Relaxed structures from a DFT study of Si on O's site in In2O3 (Ia-3)

They can include metastable forms and reference structures, such as a clean host or a free molecule. Learned potentials proposed many of the starting structures, and made any amorphous part.

A periodic cell (In32O47Si, charge +4), relaxed in r2SCAN:
80
Lattice="0 0 -10.1568 0 10.1568 0 10.1568 0 0" pbc="T T T"
In 0.02 0.023 -10.072
O 3.7 1.362 -9.335
O 6.513 3.761 -9.206
O 1.41 6.476 -9.19
O 8.734 8.813 -9.215
O 0.96 3.697 -8.873
O 4.122 8.708 -8.879
O 9.172 1.467 -8.774
O 3.723 4.121 -8.769
O 8.78 5.95 -8.792
O 6.032 6.528 -8.828
O 6.394 0.983 -8.749
O 1.19 9.418 -8.222
In 10.025 7.503 -8.11
In 5.065 2.575 -8.036
In 3.085 0.043 -7.825
In 2.24 5.132 -7.676
In 7.891 10.112 -7.679
In 7.22 5.111 -7.641
In 10.012 2.743 -7.361
In 5.063 7.606 -7.3
O 3.958 1.455 -6.509
O 5.965 3.688 -6.477
O 3.766 6.051 -6.501
O 9.118 8.657 -6.493
O 6.301 9.213 -6.529
O 8.747 4.179 -6.355
O 1.01 6.736 -6.395
O 8.581 1.352 -6.106
O 1.362 3.762 -6.127
O 6.531 6.446 -6.058
O 3.39 8.889 -6.046
In 0.974 9.101 -5.972
O 0.867 0.972 -5.352
In 0.015 5.26 -5.186
In 4.974 -0.001 -5.08
In 2.608 2.358 -5.147
In 7.405 2.925 -5.148
In 5.159 5.116 -5.079
In 7.602 8.021 -5.131
In 2.731 7.107 -4.948
Si 9.478 1.025 -4.752
O 6.348 1.376 -4.171
O 3.724 3.793 -4.134
O 8.796 6.545 -4.059
O 1.519 8.668 -3.961
O 8.982 9.852 -3.952
O 9.348 2.451 -3.94
O 6.149 8.787 -3.761
O 3.542 1.04 -3.703
O 6.543 4.144 -3.654
O 1.37 5.934 -3.669
O 4.243 6.463 -3.687
In 5.055 2.558 -2.876
In 0.147 7.548 -2.777
In 7.288 0.097 -2.57
In 2.924 5.038 -2.511
In 7.898 5.241 -2.509
In 2.274 10.06 -2.482
In 5.154 7.646 -2.208
In 10.102 2.524 -2.003
O 1.314 4.089 -1.459
O 6.07 1.466 -1.388
O 6.398 6.096 -1.395
O 3.817 9.155 -1.445
O 8.809 0.936 -1.32
O 4.116 3.649 -1.348
O 9.191 6.56 -1.32
O 1.026 8.729 -1.189
O 1.437 1.313 -1.092
O 8.674 3.795 -1.114
O 3.672 6.389 -1.004
O 6.573 8.864 -1.031
In 5.154 0.01 -0.08
In -0.001 5.088 -0.062
In 7.587 2.23 -0.012
In 2.544 2.9 -0.045
In 5.08 5.085 -0.009
In 7.571 7.309 -0.003
In 2.631 7.883 -0.026

A periodic cell (In32O47Si, charge +4), relaxed in r2SCAN:
80
Lattice="0 0 -10.1568 0 10.1568 0 10.1568 0 0" pbc="T T T"
In 7.619 7.237 -10.153
In 2.541 2.823 -10.08
In 10.134 5.046 -10.137
In 5.116 5.092 -10.126
In 5.091 10.117 -10.137
O 1.36 6.467 -9.274
O 6.599 3.732 -9.246
O 8.729 8.776 -9.206
O 3.674 1.312 -8.986
O 9.196 1.375 -8.861
O 6.495 0.879 -8.807
O 6.069 6.462 -8.781
O 4.095 8.679 -8.842
O 1.014 3.671 -8.709
O 8.811 5.991 -8.71
O 1.291 9.17 -8.737
O 3.8 4.06 -8.473
In 5.304 2.453 -8.192
In 10.104 7.578 -7.981
In 2.166 5.265 -7.803
In 2.824 10.026 -7.652
In 7.971 10.077 -7.651
In 7.287 5.037 -7.594
In 10.027 2.534 -7.362
In 5.08 7.574 -7.288
O 1.285 0.952 -6.485
O 8.828 4.053 -6.458
O 6.394 9.169 -6.516
O 6.004 3.456 -6.441
O 3.735 5.952 -6.384
O 0.965 6.381 -6.442
O 9.171 8.662 -6.433
O 3.631 8.829 -6.07
O 8.736 1.272 -6.041
In 3.92 3.799 -6.043
O 6.524 6.391 -6.027
O 1.669 3.438 -5.799
O 3.632 1.614 -5.577
Si 2.025 1.893 -5.325
In 2.489 7.261 -5.067
In 7.65 7.948 -5.074
In 10.057 10.038 -5.081
In 5.094 10.057 -5.076
In 7.641 2.787 -5.039
In 0.009 5.028 -5.038
In 5.472 5.582 -4.448
O 6.307 1.333 -4.08
O 8.726 6.369 -4.102
O 1.394 8.845 -4.134
O 3.944 3.976 -3.951
O 1.362 1.48 -3.888
O 9.301 3.536 -3.756
O 6.048 8.679 -3.736
O 6.623 4.073 -3.598
O 1.333 6.022 -3.649
O 3.998 6.727 -3.601
O 8.799 9.158 -3.632
In 10.135 7.574 -2.865
In 5.191 2.687 -2.757
In 8.096 5.056 -2.466
In 2.155 10.072 -2.523
In 7.258 10.137 -2.529
In 2.851 5.133 -2.429
In 0.1 2.542 -2.191
In 5.09 7.683 -2.068
O 8.875 0.958 -1.522
O 6.41 6.016 -1.484
O 3.757 9.3 -1.469
O 0.973 8.702 -1.362
O 6.05 1.415 -1.321
O 1.377 4.09 -1.337
O 9.205 6.495 -1.303
O 4.104 3.64 -1.195
O 1.463 1.309 -1.016
O 8.809 3.7 -0.974
O 3.677 6.435 -0.881
O 6.524 8.815 -0.939
In 7.697 2.157 -0.083
In 2.519 7.981 -0.024
In 10.126 10.106 -0.047

A periodic cell (In32O47Si, charge +6), relaxed in r2SCAN:
80
Lattice="0 0 -10.1568 0 10.1568 0 10.1568 0 0" pbc="T T T"
In 7.569 7.313 -10.154
In 0.013 0.023 -10.074
O 3.692 1.353 -9.335
O 6.516 3.758 -9.201
O 1.407 6.483 -9.187
O 8.737 8.82 -9.211
O 0.961 3.703 -8.869
O 4.12 8.694 -8.879
O 9.179 1.473 -8.774
O 3.722 4.113 -8.773
O 8.784 5.956 -8.784
O 6.033 6.524 -8.831
O 6.392 0.98 -8.75
O 1.188 9.441 -8.188
In 10.026 7.516 -8.111
In 5.065 2.574 -8.038
In 3.101 0.03 -7.827
In 2.25 5.133 -7.687
In 7.891 10.12 -7.675
In 7.216 5.115 -7.643
In 9.997 2.762 -7.368
In 5.07 7.598 -7.305
O 3.946 1.452 -6.513
O 5.971 3.687 -6.478
O 3.766 6.052 -6.505
O 9.125 8.668 -6.486
O 6.293 9.215 -6.531
O 1.016 6.756 -6.394
O 8.753 4.195 -6.339
O 8.592 1.373 -6.109
O 1.357 3.762 -6.132
O 6.533 6.45 -6.055
O 3.36 8.896 -6.036
In 0.977 9.099 -5.957
O 0.879 0.97 -5.357
In 2.609 2.359 -5.155
In 0.018 5.277 -5.202
In 4.966 0.002 -5.081
In 7.404 2.923 -5.146
In 5.163 5.114 -5.081
In 7.601 8.027 -5.134
In 2.735 7.097 -4.948
Si 9.489 1.034 -4.757
O 6.338 1.378 -4.177
O 3.724 3.786 -4.142
O 8.803 6.543 -4.06
O 8.986 9.863 -3.959
O 9.376 2.456 -3.934
O 1.517 8.654 -3.95
O 6.147 8.788 -3.767
O 3.521 1.037 -3.704
O 6.556 4.147 -3.656
O 1.364 5.916 -3.681
O 4.241 6.456 -3.688
In 5.055 2.556 -2.875
In 0.154 7.534 -2.771
In 7.284 0.099 -2.573
In 2.924 5.027 -2.515
In 7.888 5.25 -2.501
In 2.282 10.046 -2.472
In 5.158 7.641 -2.209
In 10.086 2.525 -1.982
O 1.308 4.082 -1.459
O 6.067 1.462 -1.393
O 4.113 3.643 -1.354
O 6.396 6.1 -1.389
O 3.82 9.143 -1.439
O 8.803 0.936 -1.315
O 9.191 6.559 -1.324
O 1.028 8.725 -1.179
O 1.432 1.308 -1.106
O 8.666 3.805 -1.11
O 3.668 6.375 -1.013
O 6.578 8.863 -1.036
In 5.158 0.006 -0.082
In 2.547 2.896 -0.051
In 10.152 5.091 -0.059
In 7.575 2.229 -0.016
In 5.083 5.078 -0.013
In 2.643 7.865 -0.03

A periodic cell (In32O47Si, charge +5, atomic moments summing to 0.7 μB), relaxed in r2SCAN:
80
Lattice="0 0 -10.1568 0 10.1568 0 10.1568 0 0" pbc="T T T"
In 2.535 2.822 -10.072
In 10.132 5.045 -10.134
In 5.117 5.1 -10.129
In 5.086 10.117 -10.139
O 6.6 3.739 -9.255
O 1.361 6.461 -9.267
O 8.723 8.773 -9.208
O 3.672 1.311 -8.978
O 9.192 1.374 -8.86
O 6.491 0.88 -8.811
O 6.065 6.46 -8.781
O 4.09 8.679 -8.842
O 1.014 3.667 -8.703
O 8.807 5.991 -8.711
O 1.286 9.167 -8.737
O 3.796 4.05 -8.445
In 5.306 2.459 -8.21
In 10.1 7.574 -7.983
In 2.158 5.26 -7.792
In 2.817 10.021 -7.653
In 7.973 10.076 -7.657
In 7.287 5.037 -7.595
In 10.025 2.53 -7.362
In 5.079 7.572 -7.29
O 1.289 0.953 -6.481
O 8.828 4.051 -6.458
O 6.399 9.165 -6.528
O 5.997 3.447 -6.45
O 3.734 5.95 -6.378
O 0.966 6.385 -6.436
O 9.174 8.664 -6.436
O 3.638 8.836 -6.066
O 8.736 1.271 -6.039
In 3.928 3.801 -6.039
O 6.519 6.391 -6.025
O 1.695 3.438 -5.798
O 3.645 1.607 -5.59
Si 2.039 1.888 -5.326
In 2.49 7.261 -5.063
In 7.654 7.949 -5.079
In 10.061 10.035 -5.087
In 5.115 10.065 -5.101
In 7.643 2.787 -5.043
In 0.009 5.029 -5.037
In 5.474 5.589 -4.441
O 6.293 1.34 -4.08
O 8.724 6.369 -4.104
O 1.398 8.846 -4.128
O 1.393 1.476 -3.881
O 3.956 3.976 -3.946
O 9.307 3.53 -3.761
O 6.043 8.69 -3.745
O 6.634 4.079 -3.61
O 1.333 6.022 -3.647
O 3.998 6.726 -3.599
O 8.8 9.16 -3.637
In 10.129 7.569 -2.866
In 5.213 2.711 -2.744
In 8.101 5.056 -2.466
In 2.12 10.063 -2.505
In 7.257 10.136 -2.531
In 2.848 5.133 -2.426
In 0.101 2.545 -2.189
In 5.085 7.692 -2.072
O 8.874 0.957 -1.525
O 6.404 6.018 -1.498
O 3.748 9.315 -1.483
O 0.959 8.691 -1.352
O 6.047 1.418 -1.325
O 1.381 4.087 -1.33
O 9.202 6.492 -1.302
O 4.104 3.641 -1.185
O 1.457 1.308 -1.009
O 8.811 3.698 -0.975
O 3.676 6.44 -0.883
O 6.516 8.817 -0.942
In 7.699 2.157 -0.084
In 7.616 7.237 -0.001
In 2.513 7.976 -0.021
In 10.116 10.102 -0.043

A periodic cell (In64O95Si, charge +4), relaxed in r2SCAN:
160
Lattice="-10.1568 -10.1568 0 -10.1568 0 -10.1568 0 -10.1568 -10.1568" pbc="T T T"
O -11.578 -11.49 -19.312
O -14.272 -13.802 -18.978
O -16.574 -16.204 -18.908
In -13.035 -15.22 -17.786
In -12.358 -10.165 -17.772
In -15.239 -12.693 -17.435
O -16.159 -18.945 -16.684
O -13.889 -11.13 -16.656
O -14.307 -16.671 -16.571
O -16.58 -14.294 -16.644
O -11.096 -11.463 -16.465
O -18.954 -16.676 -16.285
O -11.576 -8.702 -16.278
O -13.797 -13.891 -16.222
O -8.559 -9.57 -16.229
In -17.54 -17.871 -15.471
In -12.694 -17.411 -15.261
In -15.198 -15.184 -15.237
In -17.78 -13.039 -15.232
In -12.704 -12.369 -15.233
Si -7.686 -10.539 -15.234
In -10.492 -9.911 -14.957
O -11.582 -13.915 -14.265
O -8.597 -11.515 -14.327
O -13.776 -8.838 -14.274
O -13.893 -18.885 -14.209
O -16.563 -16.657 -14.186
O -6.826 -9.554 -14.215
O -11.145 -16.687 -13.893
O -16.224 -13.856 -13.882
O -14.278 -11.598 -13.895
O -11.079 -6.544 -13.924
O -13.849 -16.133 -13.84
O -18.974 -14.289 -13.819
O -8.854 -14.284 -13.756
O -11.523 -11.225 -13.689
In -10.205 -12.774 -12.989
In -15.06 -17.586 -12.908
In -17.467 -15.219 -12.655
In -12.335 -15.238 -12.671
In -13.089 -10.181 -12.661
In -2.884 -10.172 -12.671
In -12.352 -5.075 -12.676
In -10.157 -17.792 -12.361
In -15.246 -12.721 -12.354
In -5.07 -12.682 -12.369
In -8.005 -10.144 -12.437
In -10.204 -7.619 -12.347
O -11.521 -19.344 -11.579
O -8.823 -16.205 -11.596
O -13.911 -14.297 -11.58
O -16.583 -11.144 -11.556
O -6.4 -11.087 -11.578
O -11.508 -9.216 -11.578
O -8.833 -6.062 -11.569
O -11.147 -13.836 -11.464
O -19.353 -11.583 -11.491
O -9.205 -11.626 -11.514
O -14.264 -8.732 -11.499
O -4.129 -8.738 -11.49
O -6.073 -6.487 -11.471
O -11.129 -3.649 -11.484
O -11.581 -16.594 -11.122
O -16.677 -13.901 -11.107
O -6.496 -13.869 -11.144
O -13.82 -11.534 -11.119
O -3.663 -11.493 -11.13
O -8.797 -8.778 -11.104
O -11.582 -6.422 -11.139
In -7.617 -17.407 -10.21
In -10.163 -15.244 -10.165
In -12.708 -13.067 -10.153
In -17.805 -12.373 -10.171
In -15.197 -10.181 -10.187
In -12.689 -7.96 -10.166
In -7.604 -12.378 -10.124
In -10.216 -10.191 -10.128
In -5.065 -10.165 -10.112
In -2.545 -7.961 -10.147
In -7.636 -7.254 -10.116
In -10.176 -5.058 -10.139
In -5.094 -5.074 -10.136
In -12.694 -2.871 -10.147
O -16.604 -8.768 -9.284
O -8.745 -13.898 -9.201
O -11.603 -11.529 -9.181
O -6.526 -8.822 -9.2
O -13.776 -6.392 -9.214
O -3.672 -6.431 -9.187
O -8.76 -3.698 -9.147
O -9.173 -16.649 -8.836
O -14.268 -13.821 -8.832
O -16.207 -11.589 -8.774
O -6.06 -11.584 -8.812
O -8.833 -11.139 -8.752
O -11.134 -8.739 -8.813
O -0.958 -8.734 -8.819
O -9.219 -6.499 -8.815
O -11.501 -14.291 -8.728
O -13.892 -9.197 -8.738
O -3.73 -9.182 -8.725
O -6.431 -6.046 -8.717
O -11.493 -4.075 -8.701
O -8.838 -0.914 -8.718
In -10.173 -12.719 -7.952
In -15.171 -7.573 -8.047
In -5.097 -7.628 -7.952
In -17.399 -10.08 -7.877
In -10.181 -2.494 -7.893
In -7.944 -15.198 -7.668
In -12.34 -10.171 -7.64
In -7.301 -10.16 -7.612
In -7.996 -5.095 -7.645
In -2.913 -5.074 -7.637
In -0.179 -7.44 -7.384
In -10.167 -7.635 -7.27
In -5.06 -2.596 -7.318
O -13.926 -11.182 -6.579
O -8.844 -9.191 -6.5
O -11.516 -6.07 -6.521
O -1.38 -5.959 -6.472
O -6.4 -4.106 -6.548
O -9.181 -13.854 -6.426
O -11.146 -11.599 -6.415
O -6.065 -8.743 -6.421
O -4.112 -6.503 -6.425
O -9.22 -3.678 -6.397
O -6.511 -11.513 -6.054
O -11.644 -8.848 -6.033
O -8.738 -6.409 -6.042
O -3.673 -3.735 -6.047
O -6.668 -1.307 -5.94
In -14.981 -10.068 -5.192
In -12.683 -12.388 -5.075
In -10.167 -10.165 -5.069
In -5.087 -10.165 -5.083
In -7.625 -7.964 -5.076
In -2.575 -7.236 -5.063
In -10.202 -5.125 -5.077
In -5.049 -5.109 -5.072
In -0.01 -5.055 -5.064
In -7.626 -3.213 -5.068
O -8.749 -11.515 -4.099
O -6.506 -6.406 -4.117
O -1.432 -3.752 -4.087
O -4.141 -1.371 -3.781
O -11.53 -11.134 -3.657
O -6.413 -9.188 -3.651
O -9.188 -8.745 -3.737
O -6.03 -3.679 -3.74
O -3.725 -6.056 -3.635
In -10.164 -12.696 -2.871
In -5.079 -7.632 -2.887
In -7.955 -10.162 -2.539
In -7.256 -5.102 -2.508
O -3.736 -4.081 -1.442
O -6.023 -6.492 -1.344
O -8.738 -8.82 -0.962
In -5.063 -5.052 -0.018
In -0.024 -0.007 -0.029

A periodic cell (In64O95Si, charge +6), relaxed in r2SCAN:
160
Lattice="-10.1568 -10.1568 0 -10.1568 0 -10.1568 0 -10.1568 -10.1568" pbc="T T T"
In -15.262 -15.236 -20.257
O -11.548 -11.503 -19.384
O -16.589 -16.246 -18.864
O -14.275 -13.816 -18.934
O -8.975 -10.865 -18.301
In -13.062 -15.256 -17.751
In -12.394 -10.211 -17.841
In -15.247 -12.696 -17.409
O -11.158 -11.648 -16.651
O -13.89 -11.121 -16.668
O -16.368 -18.898 -16.637
O -14.289 -16.691 -16.557
O -16.577 -14.269 -16.635
O -18.977 -16.65 -16.237
O -13.779 -13.898 -16.19
O -11.684 -8.803 -16.243
In -9.169 -11.254 -16.098
O -9.255 -9.228 -15.467
In -12.67 -12.332 -15.292
In -7.546 -7.84 -15.276
In -12.71 -17.436 -15.211
In -15.203 -15.204 -15.226
In -10.161 -15.206 -15.249
In -17.756 -13.007 -15.202
In -5.183 -10.18 -15.204
Si -10.8 -9.133 -14.884
O -13.926 -18.982 -14.284
O -16.648 -16.539 -14.272
O -13.853 -8.801 -14.288
O -11.487 -13.713 -14.211
O -8.613 -11.689 -14.121
O -11.288 -10.454 -14.089
O -10.892 -7.7 -14.077
O -11.13 -16.6 -13.899
O -16.192 -13.784 -13.897
O -14.09 -11.56 -13.897
O -13.891 -16.194 -13.802
O -8.753 -14.404 -13.798
O -18.996 -14.3 -13.806
O -6.627 -9.143 -13.835
In -15.237 -17.758 -13.028
In -9.996 -12.845 -12.933
In -17.424 -15.232 -12.708
In -12.343 -15.225 -12.692
In -2.909 -10.15 -12.686
In -13.004 -10.104 -12.704
In -7.895 -10.306 -12.632
In -12.454 -4.96 -12.608
In -10.173 -17.764 -12.355
In -15.154 -12.708 -12.396
In -5.081 -12.691 -12.286
In -10.219 -7.643 -12.108
O -11.509 -19.344 -11.56
O -13.865 -14.263 -11.578
O -16.527 -11.162 -11.621
O -8.855 -6.064 -11.614
O -8.815 -16.236 -11.549
O -11.112 -13.823 -11.463
O -6.392 -11.164 -11.527
O -11.502 -9.247 -11.472
O -14.217 -8.725 -11.509
O -4.144 -8.738 -11.504
O -6.076 -6.513 -11.515
O -11.14 -3.624 -11.467
O -9.18 -11.608 -11.438
O -19.31 -11.589 -11.339
O -8.716 -8.856 -11.288
O -16.62 -13.947 -11.17
O -13.741 -11.496 -11.167
O -11.653 -6.391 -11.225
O -11.581 -16.576 -11.119
O -6.531 -13.918 -11.091
O -3.654 -11.479 -11.106
In -7.62 -17.441 -10.158
In -15.206 -15.261 -10.187
In -17.692 -12.443 -10.249
In -15.162 -10.186 -10.233
In -2.571 -7.951 -10.189
In -7.608 -7.28 -10.177
In -10.161 -5.079 -10.184
In -10.157 -20.27 -10.117
In -10.156 -15.244 -10.147
In -12.682 -13.041 -10.14
In -7.599 -12.387 -10.068
In -10.167 -10.199 -10.083
In -5.085 -10.154 -10.125
In -12.72 -7.973 -10.107
In -12.754 -2.863 -10.13
O -16.577 -8.821 -9.291
O -8.757 -13.901 -9.155
O -6.555 -8.824 -9.203
O -13.801 -6.42 -9.179
O -3.656 -6.426 -9.18
O -8.726 -3.682 -9.174
O -11.611 -11.509 -9.124
O -16.209 -11.665 -8.883
O -9.197 -6.487 -8.857
O -9.179 -16.652 -8.801
O -14.27 -13.809 -8.836
O -6.054 -11.568 -8.776
O -11.131 -8.718 -8.796
O -0.99 -8.726 -8.759
O -6.423 -6.032 -8.764
O -11.541 -4.182 -8.79
O -11.49 -14.304 -8.688
O -8.829 -11.13 -8.69
O -13.92 -9.22 -8.705
O -3.745 -9.173 -8.74
In -10.265 -2.662 -8.093
In -15.212 -7.61 -7.971
In -5.125 -7.624 -7.992
In -10.188 -12.69 -7.93
In -17.204 -10.162 -7.814
In -7.929 -15.201 -7.634
In -12.392 -10.163 -7.562
In -7.294 -10.144 -7.583
In -7.933 -5.074 -7.643
In -2.917 -5.053 -7.639
In -0.16 -7.442 -7.354
In -10.162 -7.606 -7.26
In -5.071 -2.584 -7.299
O -14.046 -11.129 -6.492
O -8.84 -9.169 -6.463
O -4.167 -6.464 -6.473
O -11.492 -6.02 -6.486
O -6.384 -4.121 -6.502
O -9.154 -13.78 -6.417
O -11.192 -11.603 -6.362
O -6.054 -8.72 -6.42
O -9.167 -3.438 -6.352
O -1.403 -6.019 -6.345
O -8.715 -6.349 -6.08
O -6.5 -11.487 -6.015
O -11.611 -8.818 -6.019
O -3.652 -3.74 -6.033
O -6.798 -1.293 -6.029
In -10.129 -15.121 -5.142
In -5.088 -10.159 -5.077
In -7.624 -7.944 -5.07
In -2.741 -7.239 -5.141
In -5.033 -5.106 -5.057
In -12.742 -12.365 -5.038
In -10.183 -10.156 -5.038
In -7.433 -3.116 -4.938
O -6.447 -6.439 -4.101
O -1.432 -3.86 -4.066
O -8.76 -11.515 -4.024
O -9.194 -8.724 -3.714
O -4.179 -1.421 -3.728
O -11.536 -11.188 -3.612
O -6.424 -9.2 -3.644
O -3.626 -6.06 -3.628
O -5.923 -3.755 -3.65
In -5.094 -7.651 -2.853
In -10.15 -12.685 -2.817
In -7.948 -10.144 -2.511
In -7.232 -5.165 -2.467
O -3.793 -4.083 -1.353
O -6.013 -6.535 -1.302
O -8.737 -8.842 -0.928

A periodic cell (In64O95Si, charge +5, atomic moments summing to 0.7 μB), relaxed in r2SCAN:
160
Lattice="-10.1568 -10.1568 0 -10.1568 0 -10.1568 0 -10.1568 -10.1568" pbc="T T T"
In -20.307 -20.272 -20.271
In -15.26 -15.236 -20.259
O -11.548 -11.507 -19.386
O -16.586 -16.244 -18.865
O -14.274 -13.817 -18.935
O -8.972 -10.876 -18.318
In -13.06 -15.258 -17.751
In -12.394 -10.216 -17.842
In -15.246 -12.698 -17.41
O -11.159 -11.656 -16.653
O -13.891 -11.124 -16.668
O -16.361 -18.896 -16.635
O -14.285 -16.691 -16.556
O -16.574 -14.269 -16.635
O -18.971 -16.649 -16.238
O -13.777 -13.899 -16.19
O -11.69 -8.814 -16.244
In -9.169 -11.251 -16.106
O -9.258 -9.227 -15.465
In -12.669 -12.334 -15.29
In -7.543 -7.841 -15.272
In -12.706 -17.437 -15.211
In -15.2 -15.205 -15.225
In -10.158 -15.208 -15.248
In -17.755 -13.008 -15.202
In -5.176 -10.18 -15.204
Si -10.805 -9.14 -14.884
O -13.916 -18.983 -14.282
O -16.642 -16.537 -14.269
O -13.854 -8.803 -14.289
O -11.488 -13.717 -14.209
O -8.611 -11.685 -14.126
O -11.291 -10.463 -14.089
O -10.91 -7.706 -14.081
O -11.126 -16.601 -13.897
O -16.188 -13.783 -13.896
O -14.092 -11.561 -13.896
O -13.886 -16.194 -13.8
O -8.752 -14.4 -13.797
O -18.994 -14.298 -13.805
O -6.615 -9.142 -13.833
In -15.233 -17.758 -13.026
In -9.997 -12.839 -12.936
In -17.422 -15.231 -12.707
In -12.34 -15.224 -12.691
In -2.903 -10.151 -12.686
In -13.001 -10.105 -12.704
In -7.895 -10.299 -12.635
In -12.448 -4.964 -12.612
In -10.17 -17.766 -12.355
In -15.154 -12.707 -12.393
In -5.079 -12.69 -12.288
In -10.211 -7.644 -12.12
O -11.504 -19.346 -11.558
O -8.813 -16.235 -11.551
O -13.863 -14.262 -11.576
O -16.525 -11.161 -11.621
O -8.85 -6.065 -11.615
O -11.109 -13.822 -11.463
O -6.391 -11.163 -11.528
O -11.498 -9.247 -11.475
O -14.214 -8.725 -11.509
O -4.139 -8.737 -11.502
O -6.071 -6.512 -11.512
O -11.139 -3.625 -11.468
O -9.178 -11.609 -11.439
O -19.309 -11.589 -11.344
O -8.713 -8.856 -11.277
O -16.618 -13.945 -11.167
O -13.739 -11.496 -11.166
O -11.647 -6.395 -11.228
O -11.58 -16.576 -11.119
O -6.528 -13.918 -11.092
O -3.652 -11.479 -11.106
In -7.618 -17.44 -10.157
In -15.204 -15.26 -10.184
In -17.693 -12.439 -10.246
In -15.159 -10.185 -10.232
In -2.566 -7.951 -10.187
In -7.606 -7.28 -10.176
In -10.157 -5.082 -10.187
In -10.154 -15.244 -10.146
In -12.68 -13.04 -10.139
In -7.598 -12.387 -10.07
In -10.162 -10.198 -10.085
In -5.083 -10.155 -10.127
In -12.714 -7.973 -10.108
In -12.752 -2.866 -10.132
O -16.574 -8.818 -9.293
O -8.754 -13.901 -9.155
O -6.551 -8.826 -9.202
O -13.798 -6.42 -9.18
O -3.653 -6.426 -9.179
O -8.724 -3.687 -9.177
O -11.606 -11.509 -9.126
O -16.205 -11.66 -8.882
O -9.195 -6.49 -8.855
O -9.178 -16.652 -8.804
O -14.268 -13.808 -8.833
O -6.05 -11.569 -8.778
O -11.128 -8.719 -8.796
O -0.989 -8.728 -8.76
O -6.421 -6.033 -8.762
O -11.541 -4.189 -8.793
O -11.488 -14.302 -8.689
O -8.825 -11.132 -8.69
O -13.916 -9.219 -8.706
O -3.744 -9.175 -8.739
In -10.265 -2.669 -8.094
In -15.209 -7.609 -7.97
In -5.123 -7.625 -7.991
In -10.183 -12.691 -7.929
In -17.209 -10.156 -7.814
In -7.927 -15.204 -7.632
In -12.387 -10.162 -7.564
In -7.291 -10.145 -7.583
In -7.933 -5.075 -7.641
In -2.913 -5.053 -7.638
In -0.149 -7.452 -7.351
In -10.159 -7.606 -7.259
In -5.072 -2.58 -7.296
O -14.03 -11.132 -6.488
O -8.836 -9.171 -6.465
O -4.167 -6.466 -6.472
O -11.49 -6.021 -6.485
O -6.382 -4.124 -6.501
O -9.152 -13.783 -6.415
O -11.184 -11.603 -6.362
O -6.051 -8.722 -6.418
O -1.401 -6.025 -6.351
O -9.164 -3.447 -6.355
O -8.713 -6.353 -6.078
O -6.499 -11.488 -6.016
O -11.607 -8.818 -6.019
O -3.65 -3.741 -6.033
O -6.779 -1.297 -6.032
In -10.128 -15.128 -5.138
In -5.087 -10.161 -5.077
In -7.623 -7.945 -5.07
In -2.738 -7.241 -5.141
In -5.032 -5.106 -5.057
In -12.738 -12.365 -5.038
In -10.178 -10.157 -5.04
In -7.43 -3.112 -4.938
O -6.447 -6.439 -4.1
O -1.431 -3.858 -4.068
O -8.755 -11.513 -4.026
O -9.192 -8.724 -3.716
O -4.174 -1.421 -3.726
O -11.53 -11.186 -3.613
O -6.423 -9.2 -3.644
O -3.628 -6.062 -3.628
O -5.921 -3.754 -3.65
In -5.093 -7.652 -2.854
In -10.147 -12.686 -2.819
In -7.947 -10.145 -2.511
In -7.231 -5.163 -2.468
O -3.79 -4.085 -1.356
O -6.012 -6.535 -1.303
O -8.733 -8.841 -0.93

A periodic cell (In32O47Si, charge +5, atomic moments summing to 0.6 μB), relaxed in r2SCAN:
80
Lattice="0 0 -10.1568 0 10.1568 0 10.1568 0 0" pbc="T T T"
O 1.416 6.489 -9.274
O 8.765 8.745 -9.276
O 3.665 1.306 -9.248
O 6.516 3.717 -9.219
O 6.032 6.5 -8.856
O 4.133 8.693 -8.866
O 6.4 0.95 -8.766
O 9.109 1.339 -8.785
O 1.051 3.744 -8.82
O 3.755 4.09 -8.79
O 8.831 5.969 -8.734
O 1.311 9.26 -8.654
In 5.063 2.519 -8.051
In 10.15 7.586 -8.046
In 2.323 5.239 -7.823
In 7.854 9.957 -7.807
In 7.191 5.106 -7.679
In 2.971 10.076 -7.719
In 9.869 2.818 -7.641
In 5.08 7.598 -7.313
O 4.046 1.353 -6.508
O 5.926 3.664 -6.482
O 3.748 6.021 -6.523
O 1.015 6.439 -6.519
O 9.11 8.679 -6.511
O 6.405 9.183 -6.518
O 8.708 4.108 -6.445
O 6.507 6.411 -6.078
O 3.627 8.796 -6.084
O 9.234 1.518 -5.785
O 1.085 3.301 -5.821
In 7.363 2.872 -5.191
In 10.039 5.321 -5.189
In 0.072 9.76 -5.153
In 2.878 2.246 -5.087
In 5.116 5.144 -5.062
In 2.588 7.225 -5.093
In 7.549 7.934 -5.064
In 5.054 10.069 -5.072
Si 0.055 2.451 -4.842
O 6.51 1.292 -4.195
O 3.723 3.795 -4.116
O 8.666 6.381 -4.072
O 1.519 8.783 -4.066
O 0.968 1.478 -3.909
O 9.36 3.43 -3.856
O 6.497 4.084 -3.677
O 1.302 6.01 -3.73
O 4.109 6.506 -3.745
O 6.051 8.718 -3.742
O 8.856 9.122 -3.689
O 3.752 0.969 -3.644
In 5.131 2.541 -2.85
In 0.022 7.574 -2.825
In 7.304 10.108 -2.562
In 2.879 5.102 -2.543
In 7.906 5.104 -2.498
In 2.291 10.089 -2.506
In 5.093 7.598 -2.202
In 0.014 2.524 -1.956
O 8.839 0.946 -1.423
O 6.079 1.379 -1.4
O 4.121 3.649 -1.385
O 1.352 4.098 -1.424
O 6.393 6.034 -1.44
O 9.168 6.488 -1.357
O 3.792 9.158 -1.44
O 1.008 8.72 -1.341
O 1.468 1.296 -1.023
O 8.716 3.746 -1.005
O 3.648 6.397 -0.99
O 6.54 8.798 -0.996
In 7.553 2.175 -0.065
In 2.608 2.859 -0.058
In 0.024 5.143 -0.068
In 5.111 10.119 -0.055
In 5.081 5.068 -0.046
In 7.592 7.235 -0.031
In 2.588 7.962 -0.045
In 0.016 10.102 -0.029
